Relaxed structures: Zr2W2C3

In Zr2W2C3, one W atom in 8 was replaced by Fe, Mo or Hf. All runs used one cell of 28 atoms, in which the atoms and the lattice relaxed.

Zr2W2C3 (R-3m), relaxed in PBEsol:
{"group": "R-3m", "cell": {"a": 3.14, "c": 30.54}, "sites": [["C", "3a", 0, 0, 0], ["C", "6c", 0, 0, 0.2405], ["W", "6c", 0, 0, 0.1288], ["Zr", "6c", 0, 0, 0.3782]]}

Zr2W2C3 (R-3m), relaxed in HSE06:
{"group": "R-3m", "cell": {"a": 3.145, "c": 30.628}, "sites": [["C", "3a", 0, 0, 0], ["C", "6c", 0, 0, 0.2409], ["W", "6c", 0, 0, 0.1286], ["Zr", "6c", 0, 0, 0.3782]]}

Fe substituting for W in Zr2W2C3 (R-3m), 1 in 8, spin-polarized, relaxed in r2SCAN:
{"group": "R3m", "cell": {"a": 6.342, "c": 30.431}, "sites": [["C", "3a", 0, 0, 0.0001], ["C", "3a", 0, 0, 0.2395], ["C", "3a", 0, 0, 0.763], ["C", "9b", 0.0002, 0.5001, 0.2389], ["C", "9b", 0.1673, 0.3345, 0.3329], ["C", "9b", 0.1686, 0.3372, 0.0926], ["Fe", "3a", 0, 0, 0.8738], ["W", "3a", 0, 0, 0.1296], ["W", "9b", 0.009, 0.5045, 0.1293], ["W", "9b", 0.1691, 0.3383, 0.2045], ["Zr", "3a", 0, 0, 0.3777], ["Zr", "3a", 0, 0, 0.6233], ["Zr", "9b", 0.0003, 0.5001, 0.6208], ["Zr", "9b", 0.1672, 0.3344, 0.7119]]}

Fe substituting for W in Zr2W2C3 (R-3m), 1 in 8, spin-polarized, relaxed in PBEsol:
{"group": "R3m", "cell": {"a": 6.283, "c": 30.238}, "sites": [["C", "3a", 0, 0, 0], ["C", "3a", 0, 0, 0.2398], ["C", "3a", 0, 0, 0.7625], ["C", "9b", 0.1673, 0.3346, 0.3329], ["C", "9b", 0.1683, 0.3367, 0.5719], ["C", "9b", 0.1685, 0.3371, 0.0927], ["Fe", "3a", 0, 0, 0.8749], ["W", "3a", 0, 0, 0.1294], ["W", "9b", 0.0057, 0.5028, 0.1299], ["W", "9b", 0.1685, 0.3369, 0.2042], ["Zr", "3a", 0, 0, 0.378], ["Zr", "3a", 0, 0, 0.6224], ["Zr", "9b", 0.0008, 0.5004, 0.6208], ["Zr", "9b", 0.1671, 0.3343, 0.7118]]}

Fe substituting for W in Zr2W2C3 (R-3m), 1 in 8, spin-polarized, relaxed in HSE06:
{"group": "R3m", "cell": {"a": 6.318, "c": 30.367}, "sites": [["C", "3a", 0, 0, 0.0002], ["C", "3a", 0, 0, 0.2398], ["C", "3a", 0, 0, 0.7628], ["C", "9b", 0.0032, 0.5016, 0.2397], ["C", "9b", 0.1672, 0.3343, 0.333], ["C", "9b", 0.1687, 0.3374, 0.092], ["Fe", "3a", 0, 0, 0.8729], ["W", "3a", 0, 0, 0.1295], ["W", "9b", 0.0106, 0.5053, 0.1288], ["W", "9b", 0.1695, 0.339, 0.2047], ["Zr", "3a", 0, 0, 0.3776], ["Zr", "3a", 0, 0, 0.624], ["Zr", "9b", 0.1669, 0.3337, 0.9542], ["Zr", "9b", 0.1674, 0.3347, 0.7119]]}

Mo substituting for W in Zr2W2C3 (R-3m), 1 in 8, relaxed in r2SCAN:
{"group": "R3m", "cell": {"a": 6.33, "c": 30.682}, "sites": [["C", "3a", 0, 0, 0.2402], ["C", "3a", 0, 0, 0.76], ["C", "3a", 0, 0, 0], ["C", "9b", 0.0002, 0.5001, 0], ["C", "9b", 0.0023, 0.5011, 0.2404], ["C", "9b", 0.1668, 0.3335, 0.0929], ["Mo", "3a", 0, 0, 0.8713], ["W", "3a", 0, 0, 0.1287], ["W", "9b", 0.0007, 0.5004, 0.1288], ["W", "9b", 0.1675, 0.3349, 0.2047], ["Zr", "3a", 0, 0, 0.3782], ["Zr", "3a", 0, 0, 0.6222], ["Zr", "9b", 0.0001, 0.5, 0.6216], ["Zr", "9b", 0.1668, 0.3335, 0.7116]]}

Mo substituting for W in Zr2W2C3 (R-3m), 1 in 8, relaxed in PBEsol:
{"group": "R3m", "cell": {"a": 6.284, "c": 30.503}, "sites": [["C", "3a", 0, 0, 0], ["C", "3a", 0, 0, 0.2403], ["C", "3a", 0, 0, 0.7599], ["C", "9b", 0.0001, 0.5001, 0], ["C", "9b", 0.0017, 0.5008, 0.2404], ["C", "9b", 0.1668, 0.3335, 0.0928], ["Mo", "3a", 0, 0, 0.8714], ["W", "3a", 0, 0, 0.1287], ["W", "9b", 0.0006, 0.5003, 0.1288], ["W", "9b", 0.1673, 0.3346, 0.2046], ["Zr", "3a", 0, 0, 0.3782], ["Zr", "3a", 0, 0, 0.6221], ["Zr", "9b", 0.0001, 0.5, 0.6216], ["Zr", "9b", 0.1667, 0.3335, 0.7115]]}

Mo substituting for W in Zr2W2C3 (R-3m), 1 in 8, relaxed in HSE06:
{"group": "R3m", "cell": {"a": 6.293, "c": 30.603}, "sites": [["C", "3a", 0, 0, 0], ["C", "3a", 0, 0, 0.2407], ["C", "3a", 0, 0, 0.7595], ["C", "9b", 0.0001, 0.5, 0], ["C", "9b", 0.0017, 0.5009, 0.2408], ["C", "9b", 0.1668, 0.3336, 0.0924], ["Mo", "3a", 0, 0, 0.8716], ["W", "3a", 0, 0, 0.1286], ["W", "9b", 0.0003, 0.5002, 0.1286], ["W", "9b", 0.1674, 0.3347, 0.2048], ["Zr", "3a", 0, 0, 0.3782], ["Zr", "3a", 0, 0, 0.6221], ["Zr", "9b", 0.0001, 0.5001, 0.6216], ["Zr", "9b", 0.1668, 0.3336, 0.7115]]}

Hf substituting for W in Zr2W2C3 (R-3m), 1 in 8, relaxed in r2SCAN:
{"group": "R3m", "cell": {"a": 6.394, "c": 30.583}, "sites": [["C", "3a", 0, 0, 0.2373], ["C", "3a", 0, 0, 0.7604], ["C", "3a", 0, 0, 0.9995], ["C", "9b", 0.1672, 0.3344, 0.3332], ["C", "9b", 0.168, 0.336, 0.5743], ["C", "9b", 0.1708, 0.3416, 0.0923], ["Hf", "3a", 0, 0, 0.1304], ["W", "3a", 0, 0, 0.8715], ["W", "9b", 0.0034, 0.5017, 0.1279], ["W", "9b", 0.173, 0.3461, 0.2063], ["Zr", "3a", 0, 0, 0.3765], ["Zr", "3a", 0, 0, 0.6224], ["Zr", "9b", 0.0003, 0.5002, 0.6221], ["Zr", "9b", 0.001, 0.5005, 0.378]]}

Hf substituting for W in Zr2W2C3 (R-3m), 1 in 8, relaxed in PBEsol:
{"group": "R3m", "cell": {"a": 6.352, "c": 30.373}, "sites": [["C", "3a", 0, 0, 0.0005], ["C", "3a", 0, 0, 0.2397], ["C", "3a", 0, 0, 0.7624], ["C", "9b", 0.0011, 0.5006, 0.0001], ["C", "9b", 0.0025, 0.5013, 0.7589], ["C", "9b", 0.0083, 0.5041, 0.2412], ["Hf", "3a", 0, 0, 0.8696], ["W", "3a", 0, 0, 0.1284], ["W", "9b", 0.012, 0.506, 0.1271], ["W", "9b", 0.1683, 0.3367, 0.2055], ["Zr", "3a", 0, 0, 0.3776], ["Zr", "3a", 0, 0, 0.6235], ["Zr", "9b", 0.1667, 0.3335, 0.7112], ["Zr", "9b", 0.1672, 0.3343, 0.9554]]}

Hf substituting for W in Zr2W2C3 (R-3m), 1 in 8, relaxed in HSE06:
{"group": "R3m", "cell": {"a": 6.365, "c": 30.477}, "sites": [["C", "3a", 0, 0, 0.2375], ["C", "3a", 0, 0, 0.7602], ["C", "3a", 0, 0, 0.9995], ["C", "9b", 0.1672, 0.3344, 0.3332], ["C", "9b", 0.1677, 0.3354, 0.5746], ["C", "9b", 0.171, 0.3421, 0.0919], ["Hf", "3a", 0, 0, 0.1302], ["W", "3a", 0, 0, 0.8717], ["W", "9b", 0.0039, 0.5019, 0.1278], ["W", "9b", 0.1728, 0.3457, 0.2065], ["Zr", "3a", 0, 0, 0.3763], ["Zr", "3a", 0, 0, 0.6224], ["Zr", "9b", 0.0006, 0.5003, 0.6221], ["Zr", "9b", 0.0013, 0.5006, 0.3779]]}
